Relaxed structures: La2O3

Biaxial strain was applied to La2O3 in the (10-10) plane. Positive strain is tensile. The atoms and the rest of the lattice relaxed, so that the only stress is the imposed one.

La2O3 (P-3m1), relaxed in rVV10 (Quantum ESPRESSO):
{"group": "P-3m1", "cell": {"a": 3.963, "c": 6.194}, "sites": [["La", "2d", "1/3", "2/3", 0.2461], ["O", "1a", 0, 0, 0], ["O", "2d", "1/3", "2/3", 0.6461]]}

La2O3 (P-3m1), +0.8% biaxial strain in the (10-10) plane, relaxed in r2SCAN (VASP):
{"group": "C2/m", "cell": {"a": 6.747, "b": 3.962, "c": 6.169, "beta": 90.5}, "sites": [["La", "4i", 0.1697, 0.5, 0.7531], ["O", "2a", 0, 0, 0], ["O", "4i", 0.1674, 0.5, 0.3545]]}

La2O3 (P-3m1), +0.8% biaxial strain in the (10-10) plane, relaxed in PBEsol (VASP):
{"group": "C2/m", "cell": {"a": 6.703, "b": 3.936, "c": 6.084, "beta": 90.46}, "sites": [["La", "4i", 0.1695, 0.5, 0.7539], ["O", "2a", 0, 0, 0], ["O", "4i", 0.1674, 0.5, 0.3547]]}

La2O3 (P-3m1), +0.8% biaxial strain in the (10-10) plane, relaxed in rVV10 (Quantum ESPRESSO):
{"group": "C2/m", "cell": {"a": 6.802, "b": 3.994, "c": 6.244, "beta": 90.47}, "sites": [["La", "4i", 0.1695, 0.5, 0.7533], ["O", "2a", 0, 0, 0], ["O", "4i", 0.1675, 0.5, 0.3546]]}

La2O3 (P-3m1), +1.6% biaxial strain in the (10-10) plane, relaxed in r2SCAN (VASP):
{"group": "C2/m", "cell": {"a": 6.689, "b": 3.994, "c": 6.218, "beta": 91.03}, "sites": [["La", "4i", 0.1728, 0.5, 0.7523], ["O", "2a", 0, 0, 0], ["O", "4i", 0.1681, 0.5, 0.3551]]}

La2O3 (P-3m1), +1.6% biaxial strain in the (10-10) plane, relaxed in PBEsol (VASP):
{"group": "C2/m", "cell": {"a": 6.647, "b": 3.967, "c": 6.133, "beta": 90.93}, "sites": [["La", "4i", 0.1723, 0.5, 0.753], ["O", "2a", 0, 0, 0], ["O", "4i", 0.1682, 0.5, 0.3553]]}

La2O3 (P-3m1), +1.6% biaxial strain in the (10-10) plane, relaxed in rVV10 (Quantum ESPRESSO):
{"group": "C2/m", "cell": {"a": 6.744, "b": 4.026, "c": 6.294, "beta": 90.96}, "sites": [["La", "4i", 0.1724, 0.5, 0.7525], ["O", "2a", 0, 0, 0], ["O", "4i", 0.1682, 0.5, 0.3552]]}

La2O3 (P-3m1), +2.4% biaxial strain in the (10-10) plane, relaxed in r2SCAN (VASP):
{"group": "C2/m", "cell": {"a": 6.636, "b": 4.025, "c": 6.268, "beta": 91.54}, "sites": [["La", "4i", 0.1757, 0.5, 0.7515], ["O", "2a", 0, 0, 0], ["O", "4i", 0.1688, 0.5, 0.3555]]}

La2O3 (P-3m1), +2.4% biaxial strain in the (10-10) plane, relaxed in PBEsol (VASP):
{"group": "C2/m", "cell": {"a": 6.593, "b": 3.998, "c": 6.181, "beta": 91.45}, "sites": [["La", "4i", 0.1753, 0.5, 0.7521], ["O", "2a", 0, 0, 0], ["O", "4i", 0.1689, 0.5, 0.3559]]}

La2O3 (P-3m1), +2.4% biaxial strain in the (10-10) plane, relaxed in rVV10 (Quantum ESPRESSO):
{"group": "C2/m", "cell": {"a": 6.689, "b": 4.058, "c": 6.344, "beta": 91.45}, "sites": [["La", "4i", 0.1753, 0.5, 0.7517], ["O", "2a", 0, 0, 0], ["O", "4i", 0.169, 0.5, 0.3556]]}

La2O3 (P-3m1), +2.4% biaxial strain in the (10-10) plane, other dimensions held, relaxed in r2SCAN (VASP):
{"group": "C2/m", "cell": {"a": 6.809, "b": 4.025, "c": 6.267, "beta": 90.0}, "sites": [["La", "4i", 0.1702, 0.5, 0.2495], ["O", "2a", 0, 0, 0], ["O", "4i", 0.1674, 0.5, 0.6448]]}

La2O3 (P-3m1), +2.4% biaxial strain in the (10-10) plane, other dimensions held, relaxed in PBEsol (VASP):
{"group": "C2/m", "cell": {"a": 6.763, "b": 3.998, "c": 6.181, "beta": 90.0}, "sites": [["La", "4i", 0.1697, 0.5, 0.2489], ["O", "2a", 0, 0, 0], ["O", "4i", 0.1676, 0.5, 0.6444]]}

La2O3 (P-3m1), +2.4% biaxial strain in the (10-10) plane, other dimensions held, relaxed in rVV10 (Quantum ESPRESSO):
{"group": "C2/m", "cell": {"a": 6.863, "b": 4.058, "c": 6.343, "beta": 90.0}, "sites": [["La", "4i", 0.1697, 0.5, 0.2492], ["O", "2a", 0, 0, 0], ["O", "4i", 0.1676, 0.5, 0.6449]]}
